Computed properties of Pt6CdSn (Fm-3m)

Pt6CdSn was built from Pt3Sn (Pm-3m) by making a 1 + 1 superlattice of Sn and Pb (111) planes, then replacing Pb by Cd.

The geometry is from r2SCAN (VASP, 500 eV cutoff) under symmetry constraints. Single-point runs followed with the hybrid HSE06 (VASP). Values from PBEsol (VASP) and the machine-learned potential MACE-MPA-0 follow a separate relaxation.

Computing times, on virtual CPUs of a shared AMD EPYC server
Method | k-points | One run
r2SCAN (VASP) | 7×7×7 | not given
r2SCAN (GPAW) | 7×7×7 | 13 min on 8 CPUs
PBEsol (VASP) | 7×7×7 | not given
SCAN (VASP) | 7×7×7 | not given
MS0 (VASP) | 7×7×7 | not given
HSE06 (VASP) | 6×6×6 | not given
MACE-MPA-0 | n/a | under 1 s on 1 CPU
One run is the wall time to compute the 8-atom cell from scratch, at fixed geometry with those k-points, plus any analysis of its bands, orbitals and charges, which differs between methods. HSE06 (VASP) takes its exact exchange from every second k-point along each axis.

HSE06 tends to make a metal's bands too wide and its moments too large, so a GGA is often nearer to measurement. The density of states is a broadened average over interpolated bands, and can be 20% or more from the value at the Fermi level itself.

The crystal is cubic (Fm-3m). Its primitive cell in POSCAR format:
Pt6CdSn
1.0
5.6827 0 0
-2.8414 4.9214 0
2.8414 -1.6405 4.6399
Cd Sn Pt
1 1 6
Direct
0 0 0
0.5 0.5 0.5
0.5 0.5 0
0 0 0.5
0.5 0 0
0 0.5 0.5
0 0.5 0
0.5 0 0.5

Formation energy (eV/atom): r2SCAN gives −0.331, PBEsol gives −0.308, MACE-MPA-0 gives −0.302
Volume per atom (Å³): r2SCAN gives 16.22, PBEsol gives 15.90, MACE-MPA-0 gives 16.60
Bulk modulus (GPa): r2SCAN gives 219, PBEsol gives 229, MACE-MPA-0 gives 185
Density of states at E_F (states/eV per atom): r2SCAN gives 0.66, HSE06 gives 0.46, PBEsol gives 0.68
Shear modulus (GPa): r2SCAN gives 67, PBEsol gives 72, MACE-MPA-0 gives 55
Debye temperature from elasticity (K): r2SCAN gives 256, PBEsol gives 265, MACE-MPA-0 gives 232
Highest phonon at Γ (cm⁻¹): PBEsol gives 198, MACE-MPA-0 gives 179

It has no band gap in r2SCAN, and the states at the Fermi level are mainly Pt d. It has none in HSE06 either. The hybrid HSE12 in the program VASP has no result, as it failed a test of convergence.

At 0 K, PBEsol finds no imaginary vibration at the zone centre.